Monoclinic AlGa5SbBi5 from first principles

AlGa5SbBi5 was built from Ga6SbBi5 (Cm; itself made from GaBi by substitution) by replacing 16.7% of the Ga by Al in an ordered pattern.

How was it computed?
We optimised the atoms and lattice with plane-wave PBEsol in VASP, keeping the symmetry. For comparison we relaxed it with the machine-learned potential SevenNet-0.

Computing times, on virtual CPUs of a shared server
Method | k-points | One run
PBEsol (VASP) | 7×7×3 | 2.2 min on 12 CPUs
r2SCAN (VASP) | 7×7×3 | 5.1 min on 12 CPUs
SevenNet-0 | n/a | under 1 s on 1 CPU
One run is the wall time to compute the 12-atom cell from scratch, at fixed geometry with those k-points, plus any analysis of its bands, orbitals and charges, which differs between methods.

The density of states is a broadened average over interpolated bands, and can be 20% or more from the value at the Fermi level itself. The orbitals' densities at the program's own Fermi level add up to more than the PBEsol density of states. Two such values in three are over 10% too low, and some by half.

Where are the atoms?
data_AlGa5SbBi5
_symmetry_space_group_name_H-M 'Cm'
_symmetry_Int_Tables_number 8
_cell_length_a 14.761
_cell_length_b 4.463
_cell_length_c 12.584
_cell_angle_alpha 90
_cell_angle_beta 115.25
_cell_angle_gamma 90
loop_
_atom_site_label
_atom_site_fract_x
_atom_site_fract_y
_atom_site_fract_z
Al1 0.4994 0 0.6194
Ga1 0.8364 0 0.2962
Ga2 0.5006 0 0.1258
Ga3 0.1673 0 0.9585
Ga4 0.8337 0 0.7907
Ga5 0.1624 0 0.4583
Sb1 0.9998 0 0.4997
Bi1 0.0002 0 0.0003
Bi2 0.3325 0 0.6647
Bi3 0.6672 0 0.3353
Bi4 0.334 0 0.169
Bi5 0.6664 0 0.8321

What does the calculation predict?
Method | Formation energy (eV/atom) | Volume per atom (Å³) | Bulk modulus (GPa) | Density of states within 0.4 eV of E_F (states/eV per atom)
PBEsol | 0.035 | 31.24 | n/a | 0.09
SevenNet-0 | −0.014 | 32.70 | 35 | n/a

It has no band gap in PBEsol.

What is known of its stability?
At 0 K, SevenNet-0 finds no imaginary vibration in a supercell of 48 atoms. In PBEsol it is unstable against its elements.